Relaxed structures: FeCo3Ni3

Biaxial strain was applied to FeCo3Ni3 in the (0001) plane. Positive strain is tensile. Indices refer to the conventional cell of the ordered crystal (P63/m). The atoms and the rest of the lattice relaxed, so that the only stress is the imposed one.

FeCo3Ni3 (P63/m), spin-polarized, relaxed in PBEsol (VASP):
{"group": "P6_3/m", "cell": {"a": 6.513, "c": 3.985}, "sites": [["Co", "6h", 0.0463, 0.234, 0.25], ["Fe", "2c", "1/3", "2/3", 0.25], ["Ni", "6h", 0.0936, 0.4741, 0.75]]}

FeCo3Ni3 (P63/m), -1.2% biaxial strain in the (0001) plane, spin-polarized, relaxed in PBEsol (VASP):
{"group": "P6_3/m", "cell": {"a": 6.435, "c": 4.013}, "sites": [["Co", "6h", 0.0463, 0.2344, 0.25], ["Fe", "2c", "1/3", "2/3", 0.25], ["Ni", "6h", 0.0936, 0.4744, 0.75]]}

FeCo3Ni3 (P63/m), -1.2% biaxial strain in the (0001) plane, spin-polarized, relaxed in r2SCAN (our DFT code):
{"group": "P6_3/m", "cell": {"a": 6.482, "c": 4.052}, "sites": [["Co", "6h", 0.0451, 0.2336, 0.25], ["Fe", "2c", "1/3", "2/3", 0.25], ["Ni", "6h", 0.0946, 0.4771, 0.75]]}

FeCo3Ni3 (P63/m), -2.4% biaxial strain in the (0001) plane, spin-polarized, relaxed in PBEsol (VASP):
{"group": "P6_3/m", "cell": {"a": 6.357, "c": 4.04}, "sites": [["Co", "6h", 0.0462, 0.2347, 0.25], ["Fe", "2c", "1/3", "2/3", 0.25], ["Ni", "6h", 0.0936, 0.4747, 0.75]]}

FeCo3Ni3 (P63/m), -2.4% biaxial strain in the (0001) plane, spin-polarized, relaxed in r2SCAN (our DFT code):
{"group": "P6_3/m", "cell": {"a": 6.404, "c": 4.079}, "sites": [["Co", "6h", 0.0452, 0.2339, 0.25], ["Fe", "2c", "1/3", "2/3", 0.25], ["Ni", "6h", 0.0944, 0.4771, 0.75]]}

FeCo3Ni3 (P63/m), -3.6% biaxial strain in the (0001) plane, spin-polarized, relaxed in PBEsol (VASP):
{"group": "P6_3/m", "cell": {"a": 6.278, "c": 4.068}, "sites": [["Co", "6h", 0.0462, 0.235, 0.25], ["Fe", "2c", "1/3", "2/3", 0.25], ["Ni", "6h", 0.0936, 0.4749, 0.75]]}

FeCo3Ni3 (P63/m), -3.6% biaxial strain in the (0001) plane, spin-polarized, relaxed in r2SCAN (our DFT code):
{"group": "P6_3/m", "cell": {"a": 6.325, "c": 4.106}, "sites": [["Co", "6h", 0.0453, 0.2341, 0.25], ["Fe", "2c", "1/3", "2/3", 0.25], ["Ni", "6h", 0.0943, 0.4772, 0.75]]}

FeCo3Ni3 (P63/m), -3.6% biaxial strain in the (0001) plane, other dimensions held, spin-polarized, relaxed in PBEsol (VASP):
{"group": "P6_3/m", "cell": {"a": 6.278, "c": 3.985}, "sites": [["Co", "6h", 0.0464, 0.2351, 0.25], ["Fe", "2c", "1/3", "2/3", 0.25], ["Ni", "6h", 0.0937, 0.4748, 0.75]]}

FeCo3Ni3 (P63/m), -3.6% biaxial strain in the (0001) plane, other dimensions held, spin-polarized, relaxed in r2SCAN (our DFT code):
{"group": "P6_3/m", "cell": {"a": 6.325, "c": 4.026}, "sites": [["Co", "6h", 0.0455, 0.2343, 0.25], ["Fe", "2c", "1/3", "2/3", 0.25], ["Ni", "6h", 0.0944, 0.4769, 0.75]]}
